Relaxed structures: HfWTi2O8

One point defect at a time was put into HfWTi2O8: O vacancy (next to 2 Ti and 1 W); Ti vacancy; Hf-on-Ti antisite. The perfect cell has 24 atoms. Its lattice was held, and the atoms relaxed.

HfWTi2O8 (Cmmm), relaxed in r2SCAN (our DFT code):
{"group": "Cmmm", "cell": {"a": 6.615, "b": 6.697, "c": 6.051}, "sites": [["Hf", "2b", 0, 0.5, 0], ["O", "4g", 0.1893, 0, 0], ["O", "4h", 0.2017, 0, 0.5], ["O", "8n", 0, 0.2967, 0.2645], ["Ti", "4k", 0, 0, 0.2492], ["W", "2c", 0, 0.5, 0.5]]}

HfWTi2O8 (Cmmm), relaxed in PBEsol (our DFT code):
{"group": "Cmmm", "cell": {"a": 6.611, "b": 6.698, "c": 6.008}, "sites": [["Hf", "2b", 0, 0.5, 0], ["O", "4g", 0.1897, 0, 0], ["O", "4h", 0.2018, 0, 0.5], ["O", "8n", 0, 0.2958, 0.2652], ["Ti", "4k", 0, 0, 0.2491], ["W", "2c", 0, 0.5, 0.5]]}

HfWTi2O8 (Cmmm), relaxed in SG4 (VASP):
{"group": "Cmmm", "cell": {"a": 6.611, "b": 6.7, "c": 6.01}, "sites": [["Hf", "2b", 0, 0.5, 0], ["O", "4g", 0.1904, 0, 0], ["O", "4h", 0.2014, 0, 0.5], ["O", "8n", 0, 0.2964, 0.2639], ["Ti", "4k", 0, 0, 0.2489], ["W", "2c", 0, 0.5, 0.5]]}

A neutral O vacancy (next to 2 Ti and 1 W) in HfWTi2O8 (Cmmm), 24-atom cell, relaxed in r2SCAN (our DFT code):
{"group": "Imm2", "cell": {"a": 6.697, "b": 12.101, "c": 6.615}, "sites": [["Hf", "4d", 0, 0.2475, 0.5048], ["O", "2a", 0, 0, 0.8568], ["O", "2b", 0, 0.5, 0.2105], ["O", "2b", 0, 0.5, 0.7981], ["O", "4d", 0, 0.25, 0.8148], ["O", "4d", 0, 0.2643, 0.1969], ["O", "8e", 0.1983, 0.1117, 0.4803], ["O", "8e", 0.2015, 0.3797, 0.5143], ["Ti", "4d", 0, 0.1247, 0.0079], ["Ti", "4d", 0, 0.375, 0.9984], ["W", "2a", 0, 0, 0.4078], ["W", "2b", 0, 0.5, 0.501]]}

A neutral O vacancy (next to 2 Ti and 1 W) in HfWTi2O8 (Cmmm), 24-atom cell, relaxed in PBEsol (our DFT code):
{"group": "Imm2", "cell": {"a": 6.698, "b": 12.015, "c": 6.611}, "sites": [["Hf", "4d", 0, 0.2526, 0.4962], ["O", "2a", 0, 0, 0.2015], ["O", "2a", 0, 0, 0.7905], ["O", "2b", 0, 0.5, 0.1433], ["O", "4d", 0, 0.2365, 0.803], ["O", "4d", 0, 0.2503, 0.1857], ["O", "8e", 0.1992, 0.3887, 0.519], ["O", "8e", 0.2024, 0.1199, 0.4866], ["Ti", "4d", 0, 0.1243, 0.0008], ["Ti", "4d", 0, 0.3741, 0.9936], ["W", "2a", 0, 0, 0.4977], ["W", "2b", 0, 0.5, 0.5878]]}

A neutral O vacancy (next to 2 Ti and 1 W) in HfWTi2O8 (Cmmm), 24-atom cell, relaxed in SG4 (VASP):
{"group": "Imm2", "cell": {"a": 6.7, "b": 12.02, "c": 6.611}, "sites": [["Hf", "4d", 0, 0.2531, 0.4962], ["O", "2a", 0, 0, 0.201], ["O", "2a", 0, 0, 0.7906], ["O", "2b", 0, 0.5, 0.1436], ["O", "4d", 0, 0.2362, 0.8021], ["O", "4d", 0, 0.2504, 0.1864], ["O", "8e", 0.1991, 0.388, 0.5189], ["O", "8e", 0.2015, 0.1205, 0.4864], ["Ti", "4d", 0, 0.1249, 0.0016], ["Ti", "4d", 0, 0.3744, 0.9923], ["W", "2a", 0, 0, 0.4981], ["W", "2b", 0, 0.5, 0.59]]}

A neutral Ti vacancy in HfWTi2O8 (Cmmm), 24-atom cell, relaxed in r2SCAN (our DFT code):
23
Lattice="6.6151 0 0 0 -6.6969 0 -3.3076 3.3485 -6.0506" pbc="T T T"
O -1.231 0 -6.006
O 1.231 0 -6.006
Hf 3.308 0 -6.044
Ti 0 0 -4.523
O 0 -2.042 -4.413
O 3.308 -1.276 -4.426
O 3.308 1.276 -4.426
O 0 2.042 -4.413
O -1.335 0 -3.1
O 1.335 0 -3.1
W 3.308 0 -3.144
W 0 -3.348 -3.016
O 1.859 -3.348 -2.792
O 4.756 -3.348 -2.792
O 3.308 -5.355 -1.638
O 0 -4.68 -1.591
Ti 3.308 -3.348 -1.623
O 0 -2.017 -1.591
O 3.308 -1.342 -1.638
Ti 0 0 -1.342
O 1.325 0 -0.195
O 5.29 0 -0.195
Hf 3.308 0 -0.049

A neutral Ti vacancy in HfWTi2O8 (Cmmm), 24-atom cell, relaxed in PBEsol (our DFT code):
23
Lattice="6.6115 0 0 0 -6.6977 0 -3.3057 3.3489 -6.0075" pbc="T T T"
O -1.231 0 -5.966
O 1.231 0 -5.966
Hf 3.306 0 -5.995
Ti 0 0 -4.492
O 0 -2.038 -4.384
O 3.306 -1.282 -4.401
O 3.306 1.282 -4.401
O 0 2.038 -4.384
O -1.333 0 -3.078
O 1.333 0 -3.078
W 3.306 0 -3.111
W 0 -3.349 -2.989
O 1.864 -3.349 -2.772
O 4.748 -3.349 -2.772
O 3.306 -5.355 -1.626
O 0 -4.687 -1.583
Ti 3.306 -3.349 -1.608
O 0 -2.011 -1.583
O 3.306 -1.343 -1.626
Ti 0 0 -1.338
O 1.325 0 -0.193
O 5.286 0 -0.193
Hf 3.306 0 -0.041

A neutral Ti vacancy in HfWTi2O8 (Cmmm), 24-atom cell, relaxed in SG4 (VASP):
23
Lattice="6.6105 0 0 0 -6.7002 0 -3.3053 3.3501 -6.0102" pbc="T T T"
O -1.236 0 -5.969
O 1.236 0 -5.969
Hf 3.305 0 -5.991
Ti 0 0 -4.498
O 0 -2.041 -4.393
O 3.305 -1.282 -4.409
O 3.305 1.282 -4.409
O 0 2.041 -4.393
O -1.33 0 -3.079
O 1.33 0 -3.079
W 3.305 0 -3.107
W 0 -3.35 -2.987
O 1.869 -3.35 -2.777
O 4.741 -3.35 -2.777
O 3.305 -5.36 -1.622
O 0 -4.685 -1.577
Ti 3.305 -3.35 -1.607
O 0 -2.015 -1.577
O 3.305 -1.34 -1.622
Ti 0 0 -1.338
O 1.33 0 -0.195
O 5.281 0 -0.195
Hf 3.305 0 -0.037

A neutral Hf-on-Ti antisite in HfWTi2O8 (Cmmm), 24-atom cell, relaxed in r2SCAN (our DFT code):
24
Lattice="6.6151 0 0 0 -6.6969 0 -3.3076 3.3485 -6.0506" pbc="T T T"
Hf 0 -3.348 -6.03
O -1.264 0 -6.025
O 1.264 0 -6.025
Hf 3.308 -3.348 -4.531
O 0 -1.964 -4.459
O 3.308 -1.303 -4.47
Ti 0 0 -4.525
O 3.308 1.303 -4.47
O 0 1.964 -4.459
W 0 -3.348 -3.053
O 1.944 -3.348 -2.952
O 4.671 -3.348 -2.952
O -1.349 0 -3.037
O 1.349 0 -3.037
W 3.308 0 -2.954
O 3.308 -5.31 -1.61
O 0 -4.724 -1.609
O 0 -1.973 -1.609
O 3.308 -1.387 -1.61
Ti 0 0 -1.576
Ti 3.308 -3.348 -1.413
Hf 0 -3.348 -0.05
O 1.277 0 -0.077
O 5.338 0 -0.077

A neutral Hf-on-Ti antisite in HfWTi2O8 (Cmmm), 24-atom cell, relaxed in PBEsol (our DFT code):
24
Lattice="6.6115 0 0 0 -6.6977 0 -3.3057 3.3489 -6.0075" pbc="T T T"
Hf 0 -3.349 -5.985
O -1.269 0 -5.979
O 1.269 0 -5.979
Hf 3.306 -3.349 -4.501
Ti 0 0 -4.497
O 0 -1.956 -4.42
O 3.306 -1.304 -4.431
O 3.306 1.304 -4.431
O 0 1.956 -4.42
W 0 -3.349 -3.041
O -1.35 0 -3.016
O 1.35 0 -3.016
O 1.945 -3.349 -2.924
O 4.666 -3.349 -2.924
W 3.306 0 -2.926
O 3.306 -5.303 -1.601
O 0 -4.723 -1.605
O 0 -1.974 -1.605
O 3.306 -1.395 -1.601
Ti 0 0 -1.573
Ti 3.306 -3.349 -1.401
O 1.279 0 -0.082
O 5.333 0 -0.082
Hf 0 -3.349 -0.05

A neutral Hf-on-Ti antisite in HfWTi2O8 (Cmmm), 24-atom cell, relaxed in SG4 (VASP):
24
Lattice="6.6105 0 0 0 -6.7002 0 -3.3053 3.3501 -6.0102" pbc="T T T"
Hf 0 -3.35 -5.993
O -1.273 0 -5.983
O 1.273 0 -5.983
Hf 3.305 -3.35 -4.504
Ti 0 0 -4.498
O 0 -1.962 -4.431
O 3.305 -1.308 -4.441
O 3.305 1.308 -4.441
O 0 1.962 -4.431
W 0 -3.35 -3.038
O -1.346 0 -3.017
O 1.346 0 -3.017
O 1.951 -3.35 -2.932
O 4.659 -3.35 -2.932
W 3.305 0 -2.935
O 3.305 -5.309 -1.593
O 0 -4.722 -1.598
O 0 -1.978 -1.598
O 3.305 -1.391 -1.593
Ti 0 0 -1.568
Ti 3.305 -3.35 -1.401
O 1.28 0 -0.075
O 5.33 0 -0.075
Hf 0 -3.35 -0.046
